ZrPtP2Cl2 (Pm)

The starting structure is that of PtSe2 (P-3m1), with Se replaced by equal parts of P and Cl and half of the Pt replaced by Zr in one ordered arrangement.

Method
Structure relaxed by PBE+D3(BJ) in the program VASP. Also run on that structure: LAK (VASP).

Computing times, on virtual CPUs of a shared server
Method | k-points | One run
PBE+D3(BJ) (VASP) | 4×7×6 | 94 s on 1 CPU
LAK (VASP) | 4×7×6 | 4.1 min on 1 CPU
One run is the wall time to compute the 6-atom cell from scratch, at fixed geometry with those k-points, plus any analysis of its bands, orbitals and charges, which differs between methods.

A machine-learned potential finds that this structure, once disturbed, distorts and gains at least 10 meV per atom. Spin-orbit coupling is left out of the properties listed below, though the crystal holds Pt. The formation energy's elemental references include orthorhombic P. A review of the runs doubts the band gap from LAK (VASP), as the k-points may have missed a band edge, or a crossing of bands.

Properties
Band gap (eV): PBE+D3(BJ) gives 0.14, LAK gives 0.31
Formation energy (eV/atom): PBE+D3(BJ) gives −0.882
Volume per atom (Å³): PBE+D3(BJ) gives 20.78
Harmonic-mean hole mass (m_e): LAK gives 0.15
Highest TO phonon at Γ (cm⁻¹): PBE+D3(BJ) gives 350

The machine-learned potential MACE-MPA-0+D3(BJ) has no result, as it relaxes the parent to another structure.

Stability
At 0 K, PBE+D3(BJ) finds it unstable, with imaginary vibration at the zone centre (down to 58i cm⁻¹).

Structure
The crystal is monoclinic, Pm (No. 6), with a = 4.450 Å, b = 3.933 Å, c = 7.132 Å, β = 93.1°. Its sites are P 1b (0.921, 1/2, 0.306), 1a (0.706, 0, 0.142); Cl 1a (0.385, 0, 0.622), 1b (0.894, 1/2, 0.801); Zr 1a (0.200, 0, 0.931); Pt 1b (0.394, 1/2, 0.198).